Crystal record: Sc2Pd2Sn (R-3m)

The starting structure is a calculated one from the Alexandria database (agm003273206).

Our DFT code relaxed the cell in r2SCAN, with our DFT code's soft PAW datasets, plane waves to 500 eV, Gaussian smearing of 0.1 eV. That geometry also served for the hybrid HSE06 (our DFT code). A copy was also relaxed with PBEsol (our DFT code) and the machine-learned potential MACE-MPA-0.

Computing times, on virtual CPUs of a shared AMD EPYC server
Method | k-points | One run
r2SCAN (our DFT code) | 10×10×10 | 56 s on 1 CPU
r2SCAN (VASP) | 10×10×10 | not given
PBEsol (our DFT code) | 10×10×10 | 30 s on 1 CPU
rMS-RPBEl (VASP) | 10×10×10 | not given
r2SCAN+SOC (our DFT code) | 10×10×10 | 87 s on 2 CPUs
HSE06 (our DFT code) | 10×10×10 | 35 s on 12 CPUs
MACE-MPA-0 | n/a | under 1 s on 1 CPU
PBEsol+DMFT (w2dynamics) | 10×10×10 | not given
One run is the wall time to compute the 5-atom cell from scratch, at fixed geometry with those k-points, plus any analysis of its bands, orbitals and charges, which differs between methods. DMFT's k-points and times are for primitive cells, which can have fewer atoms, and one run covers its bands and all the iterations of its loop.

HSE06 tends to make a metal's bands too wide and its moments too large, so a GGA is often nearer to measurement. The density of states is a broadened average over interpolated bands, and can be 20% or more from the value at the Fermi level itself.

The crystal is trigonal (R-3m). Its primitive cell in JSON:
{"lattice_angstrom": [[2.3096, 1.3335, 4.955], [-2.3096, 1.3335, 4.955], [0.0, -2.6669, 4.955]], "species": ["Sc", "Sc", "Pd", "Pd", "Sn"], "fractional": [[0.2169, 0.2169, 0.2169], [0.7831, 0.7831, 0.7831], [0.4073, 0.4073, 0.4073], [0.5927, 0.5927, 0.5927], [0.0, 0.0, 0.0]]}

Property | Method and value
Formation energy (eV/atom) | r2SCAN gives −0.874, PBEsol gives −0.874, MACE-MPA-0 gives −0.825
Volume per atom (Å³) | r2SCAN gives 18.31, PBEsol gives 17.81, MACE-MPA-0 gives 18.60
Bulk modulus (GPa) | PBEsol gives 113, MACE-MPA-0 gives 90
Density of states at E_F (states/eV per atom) | r2SCAN gives 0.21, HSE06 gives 0.14, PBEsol gives 0.23
Shear modulus (GPa) | PBEsol gives 39, MACE-MPA-0 gives 22
Debye temperature from elasticity (K) | PBEsol gives 286, MACE-MPA-0 gives 215
Highest phonon at Γ (cm⁻¹) | PBEsol gives 245, MACE-MPA-0 gives 217

It has no band gap in r2SCAN. It has none in HSE06 either. Dynamical mean-field theory (PBEsol+DMFT in w2dynamics; U = 5.1 eV and J = 0.7 eV on Pd d) describes the paramagnet at 600 K. Such results depend on U and J. The paramagnet is a Fermi liquid. It has a mass enhancement of 1.0 and no large unscreened d moment.

At 0 K, PBEsol finds no imaginary vibration at the zone centre.